NbCrB8 (C2/m)

NbCrB8 was built from CrB4 (Immm) by replacing 50% of the Cr by Nb in an ordered pattern.

How was it computed?
r2SCAN: meta-GGA DFT (our DFT code), gave the structure
HSE06: hybrid DFT (our DFT code), relaxed for itself
PBEsol: plane-wave DFT (our DFT code), relaxed for itself

Computing times, on virtual CPUs of a shared AMD EPYC server
Method | k-points | One run
r2SCAN (our DFT code) | 9×9×7 | 54 s on 1 CPU
r2SCAN (VASP) | 9×9×7 | not given
PBEsol (our DFT code) | 9×9×7 | 35 s on 1 CPU
rSCAN (VASP) | 9×9×7 | not given
HSE06 (our DFT code) | 9×9×7 | 57 s on 4 CPUs
RPA@r2SCAN (VASP) | n/a | not given
One run is the wall time to compute the 10-atom cell from scratch, at fixed geometry with those k-points, plus any analysis of its bands, orbitals and charges, which differs between methods. The RPA's time for a cell covers about twenty starts of its program, on the primitive cell and several k-meshes, which count as one run.

The properties listed below are for a state with no moment on Cr. HSE06 tends to make a metal's bands too wide and its moments too large, so a GGA is often nearer to measurement. The density of states is a broadened average over interpolated bands, and can be 20% or more from the value at the Fermi level itself.

Where are the atoms?
The crystal is monoclinic (C2/m). Its primitive cell in extended XYZ format, in Å:
10
Lattice="-1.4697 2.481 -2.8441 1.4697 -2.481 -2.8441 -2.9328 -4.958 0" pbc="T T T"
B -2.878 -4.01 -3.716
B -1.488 -1.535 -0.912
B -1.445 -3.423 -4.776
B -0.055 -0.948 -1.973
B -1.445 -3.423 -0.912
B -0.055 -0.948 -3.716
B -2.878 -4.01 -1.973
B -1.488 -1.535 -4.776
Nb 0 0 0
Cr -1.466 -2.479 -2.844

What does the calculation predict?
Formation energy (eV/atom): r2SCAN gives −0.123, HSE06 gives −0.054, PBEsol gives −0.182
Volume per atom (Å³): r2SCAN gives 8.28, HSE06 gives 8.16, PBEsol gives 8.16
Bulk modulus (GPa): r2SCAN gives 261, HSE06 gives 271, PBEsol gives 267
Density of states within 0.4 eV of E_F (states/eV per atom): r2SCAN gives 0.22, HSE06 gives 0.16, PBEsol gives 0.23

It has no band gap in r2SCAN, and the states at the Fermi level are mainly Cr d, B p and Nb d. It has none in HSE06 either.

What is known of its stability?
At 0 K, PBEsol finds no imaginary vibration at the zone centre. Its r2SCAN energy of mixing from CrB4 and NbB4 in the Immm structure is +56 meV/atom. The RPA's numerical error is about 5 meV per atom in a crystal with a clear gap and 15 in one without, or at times three times that, so it doesn't resolve smaller differences. Its formation energies count from magnetic elements whose own energies can be 0.1 to 0.2 eV per atom off. In RPA@r2SCAN (VASP), at the r2SCAN geometry, this crystal's formation energy from the elements is −0.121 eV/atom, and its energy of mixing from CrB4 and NbB4 in the Immm structure is 46.6 meV/atom.